Hexagonal TiIrAl from first principles

The starting structure is a calculated one from the Open Quantum Materials Database.

Method
The geometry is from PBEsol (our DFT code, 420 eV cutoff) under symmetry constraints. Values from the hybrid HSE06 (our DFT code), the hybrid HISS+SOC (our DFT code) and the machine-learned potential MACE-MPA-0 follow a separate relaxation.

Computing times, on virtual CPUs of a shared AMD EPYC server
Method | k-points | One run
PBEsol (our DFT code) | 5×5×11 | 30 s on 1 CPU
r2SCAN (our DFT code) | 5×5×11 | 71 s on 1 CPU
MS-PBEl (VASP) | 5×5×11 | not given
HISS+SOC (our DFT code) | 5×5×10 | 6.1 min on 16 CPUs
HSE06 (our DFT code) | 5×5×10 | 2.4 min on 4 CPUs
MACE-MPA-0 | n/a | under 1 s on 1 CPU
PBEsol+DMFT (w2dynamics) | 14×6×6 | not given
One run is the wall time to compute the 9-atom cell from scratch, at fixed geometry with those k-points, plus any analysis of its bands, orbitals and charges, which differs between methods. DMFT's k-points and times are for primitive cells, which can have fewer atoms, and one run covers its bands and all the iterations of its loop.

HSE06 tends to make a metal's bands too wide and its moments too large, so a GGA is often nearer to measurement. HISS+SOC tends to make a metal's bands too wide and its moments too large, so a GGA is often nearer to measurement. HISS is a doubly range-separated hybrid on PBE, with exact exchange only at middle range. The density of states is a broadened average over interpolated bands, and can be 20% or more from the value at the Fermi level itself.

Structure
data_TiIrAl
_symmetry_space_group_name_H-M 'P-62m'
_symmetry_Int_Tables_number 189
_cell_length_a 7.236
_cell_length_b 7.236
_cell_length_c 2.952
_cell_angle_alpha 90
_cell_angle_beta 90
_cell_angle_gamma 120
loop_
_atom_site_label
_atom_site_fract_x
_atom_site_fract_y
_atom_site_fract_z
Al1 0 0.2853 0.5
Ti1 0 0.6177 0
Ir1 0 0 0
Ir2 0.3333 0.6667 0.5

Properties
Formation energy (eV/atom): PBEsol gives −0.855, HSE06 gives −1.050, MACE-MPA-0 gives −0.866
Volume per atom (Å³): PBEsol gives 14.87, HSE06 gives 14.97, HISS+SOC gives 14.83, MACE-MPA-0 gives 15.30
Bulk modulus (GPa): PBEsol gives 195, MACE-MPA-0 gives 165
Density of states at E_F (states/eV per atom): PBEsol gives 0.42, HSE06 gives 0.05, HISS+SOC gives 0.03
Shear modulus (GPa): PBEsol gives 86, MACE-MPA-0 gives 68
Debye temperature from elasticity (K): PBEsol gives 399, MACE-MPA-0 gives 357

It has no band gap in PBEsol, and the states at the Fermi level are mainly Ti d. It has none in HISS+SOC or HSE06 either. Dynamical mean-field theory (PBEsol+DMFT in w2dynamics; U = 3.7 eV and J = 0.57 eV on Ti d) describes the paramagnet at 600 K. Such results depend on U and J. The paramagnet is a Fermi liquid. It has a mass enhancement of 1.1 and no large unscreened d moment.

Stability
At 0 K, PBEsol finds no imaginary vibration in a supercell of 144 atoms.